Relaxed structures: In2B3N4As

Biaxial strain was applied to In2B3N4As in the (001) plane. Positive strain is tensile. Indices refer to the conventional cell of the ordered crystal (Imm2). The atoms and the rest of the lattice relaxed, so that the only stress is the imposed one.

In2B3N4As (Imm2), +1.5% biaxial strain in the (001) plane, relaxed in r2SCAN+D3(BJ) (VASP):
{"group": "Imm2", "cell": {"a": 2.738, "b": 2.974, "c": 28.721}, "sites": [["As", "2b", 0, 0.5, 0.5956], ["B", "2a", 0, 0, 0.2106], ["B", "2a", 0, 0, 0.3768], ["B", "2a", 0, 0, 0.6505], ["In", "2a", 0, 0, 0.7915], ["In", "2a", 0, 0, 0.9606], ["N", "2b", 0, 0.5, 0.1783], ["N", "2b", 0, 0.5, 0.3461], ["N", "2b", 0, 0.5, 0.7373], ["N", "2b", 0, 0.5, 0.9028]]}

In2B3N4As (Imm2), +1.5% biaxial strain in the (001) plane, relaxed in rev-vdW-DF2 (VASP):
{"group": "Imm2", "cell": {"a": 2.748, "b": 2.984, "c": 28.933}, "sites": [["As", "2b", 0, 0.5, 0.5954], ["B", "2a", 0, 0, 0.2105], ["B", "2a", 0, 0, 0.3767], ["B", "2a", 0, 0, 0.6507], ["In", "2a", 0, 0, 0.7914], ["In", "2a", 0, 0, 0.961], ["N", "2b", 0, 0.5, 0.1783], ["N", "2b", 0, 0.5, 0.3464], ["N", "2b", 0, 0.5, 0.737], ["N", "2b", 0, 0.5, 0.9026]]}

In2B3N4As (Imm2), +3% biaxial strain in the (001) plane, relaxed in r2SCAN+D3(BJ) (VASP):
{"group": "Imm2", "cell": {"a": 2.778, "b": 3.018, "c": 28.502}, "sites": [["As", "2a", 0, 0, 0.5958], ["B", "2b", 0, 0.5, 0.2109], ["B", "2b", 0, 0.5, 0.3766], ["B", "2b", 0, 0.5, 0.6507], ["In", "2b", 0, 0.5, 0.7916], ["In", "2b", 0, 0.5, 0.9598], ["N", "2a", 0, 0, 0.1785], ["N", "2a", 0, 0, 0.346], ["N", "2a", 0, 0, 0.7375], ["N", "2a", 0, 0, 0.9025]]}

In2B3N4As (Imm2), +3% biaxial strain in the (001) plane, relaxed in rev-vdW-DF2 (VASP):
{"group": "Imm2", "cell": {"a": 2.788, "b": 3.028, "c": 28.695}, "sites": [["As", "2b", 0, 0.5, 0.5956], ["B", "2a", 0, 0, 0.2108], ["B", "2a", 0, 0, 0.3766], ["B", "2a", 0, 0, 0.6509], ["In", "2a", 0, 0, 0.7915], ["In", "2a", 0, 0, 0.9603], ["N", "2b", 0, 0.5, 0.1785], ["N", "2b", 0, 0.5, 0.3463], ["N", "2b", 0, 0.5, 0.7372], ["N", "2b", 0, 0.5, 0.9023]]}

In2B3N4As (Imm2), +4.5% biaxial strain in the (001) plane, relaxed in r2SCAN+D3(BJ) (VASP):
{"group": "Imm2", "cell": {"a": 2.818, "b": 3.062, "c": 28.282}, "sites": [["As", "2b", 0, 0.5, 0.596], ["B", "2a", 0, 0, 0.2113], ["B", "2a", 0, 0, 0.3763], ["B", "2a", 0, 0, 0.651], ["In", "2a", 0, 0, 0.7917], ["In", "2a", 0, 0, 0.9592], ["N", "2b", 0, 0.5, 0.1788], ["N", "2b", 0, 0.5, 0.3458], ["N", "2b", 0, 0.5, 0.7377], ["N", "2b", 0, 0.5, 0.9021]]}

In2B3N4As (Imm2), +4.5% biaxial strain in the (001) plane, relaxed in rev-vdW-DF2 (VASP):
{"group": "Imm2", "cell": {"a": 2.829, "b": 3.072, "c": 28.457}, "sites": [["As", "2b", 0, 0.5, 0.5958], ["B", "2a", 0, 0, 0.2111], ["B", "2a", 0, 0, 0.3764], ["B", "2a", 0, 0, 0.6511], ["In", "2a", 0, 0, 0.7916], ["In", "2a", 0, 0, 0.9597], ["N", "2b", 0, 0.5, 0.1788], ["N", "2b", 0, 0.5, 0.3461], ["N", "2b", 0, 0.5, 0.7374], ["N", "2b", 0, 0.5, 0.902]]}

In2B3N4As (Imm2), +4.5% biaxial strain in the (001) plane, other dimensions held, relaxed in r2SCAN+D3(BJ) (VASP):
{"group": "Imm2", "cell": {"a": 2.818, "b": 3.062, "c": 29.003}, "sites": [["As", "2a", 0, 0, 0.6], ["B", "2b", 0, 0.5, 0.2127], ["B", "2b", 0, 0.5, 0.3741], ["B", "2b", 0, 0.5, 0.6537], ["In", "2b", 0, 0.5, 0.7913], ["In", "2b", 0, 0.5, 0.9552], ["N", "2a", 0, 0, 0.181], ["N", "2a", 0, 0, 0.3442], ["N", "2a", 0, 0, 0.7385], ["N", "2a", 0, 0, 0.8994]]}

In2B3N4As (Imm2), +4.5% biaxial strain in the (001) plane, other dimensions held, relaxed in rev-vdW-DF2 (VASP):
{"group": "Imm2", "cell": {"a": 2.829, "b": 3.072, "c": 29.189}, "sites": [["As", "2b", 0, 0.5, 0.5998], ["B", "2a", 0, 0, 0.2125], ["B", "2a", 0, 0, 0.3742], ["B", "2a", 0, 0, 0.6539], ["In", "2a", 0, 0, 0.7912], ["In", "2a", 0, 0, 0.9556], ["N", "2b", 0, 0.5, 0.1809], ["N", "2b", 0, 0.5, 0.3445], ["N", "2b", 0, 0.5, 0.7382], ["N", "2b", 0, 0.5, 0.8992]]}
